Zr10V3Si (P63/mmc)

The starting structure is that of Hf10Mo3Si (P63/mmc), with Mo replaced by V, and Hf replaced by Zr.

VASP relaxed the atoms and the lattice in PBE, with PBE PAW potentials (Si, V_pv, Zr_sv), a 520 eV cutoff, Gaussian smearing of 0.1 eV and 4×4×3 k-points along the computed cell's own vectors. The spins are collinear and spin–orbit coupling is left out, so no moment has an orbital part. An atom's moment is the part within a sphere round it, so the atoms' moments needn't add up to the cell's.

Computing times, on virtual CPUs of a shared server
Method | k-points | Work | Runs | Total CPU time
PBE (VASP) | 4×4×3 | 1 cell of 28 atoms, relaxed | 5 | 11 h
A total includes any relaxation, mostly from another method's geometry, and further runs for band edges, spin states, other properties or references, whose cells and meshes can differ.

The PBE formation energy is against the pure elements, each relaxed by the same method, and has no fitted corrections. In a test on known compounds, such values lay typically 0.05 eV per atom from measured enthalpies, and over 0.18 in one case of ten. It doesn't show whether the crystal is stable against other compounds.

Property | Method and value
Net spin moment of the 28-atom cell | PBE gives 0.00 μB
Formation energy | PBE gives −0.054 eV/atom
Volume | PBE gives 20.66 Å³ per atom

In PBE the state given has no atom with a moment of 0.1 μB or more, and no gap or one of under 0.1 eV. Its spins started with sizes of 2.5 μB on V. The crystal was first relaxed from a start with parallel spins, and two other patterns of signs were then tried at that geometry. Both ended with much the same moments as the first. An order that wasn't tried may lie lower. The relaxation kept the symmetry of the atoms and their starting spins. Any distortions of under 0.02 Å were then averaged out.

The crystal is hexagonal (P63/mmc). Its 28-atom cell in fractional coordinates:
a, b, c = 8.647, 8.647, 8.932 Å; α, β, γ = 90°, 90°, 120°
Si 0.6667 0.3333 0.75
Si 0.3333 0.6667 0.25
V 0.1136 0.2271 0.75
V 0.7729 0.8864 0.75
V 0.1136 0.8864 0.75
V 0.8864 0.7729 0.25
V 0.2271 0.1136 0.25
V 0.8864 0.1136 0.25
Zr 0.7994 0.5988 0.954
Zr 0.4012 0.2006 0.954
Zr 0.7994 0.2006 0.954
Zr 0.2006 0.4012 0.046
Zr 0.5988 0.7994 0.046
Zr 0.2006 0.7994 0.046
Zr 0.2006 0.4012 0.454
Zr 0.5988 0.7994 0.454
Zr 0.2006 0.7994 0.454
Zr 0.7994 0.5988 0.546
Zr 0.4012 0.2006 0.546
Zr 0.7994 0.2006 0.546
Zr 0.4624 0.9248 0.75
Zr 0.0752 0.5376 0.75
Zr 0.4624 0.5376 0.75
Zr 0.5376 0.0752 0.25
Zr 0.9248 0.4624 0.25
Zr 0.5376 0.4624 0.25
Zr 0 0 0
Zr 0 0 0.5

Spin moments in μB, in the same order of atoms:
PBE: 0.00 0.00 0.00 0.00 0.00 0.00 0.00 0.00 0.00 0.00 0.00 0.00 0.00 0.00 0.00 0.00 0.00 0.00 0.00 0.00 0.00 0.00 0.00 0.00 0.00 0.00 0.00 0.00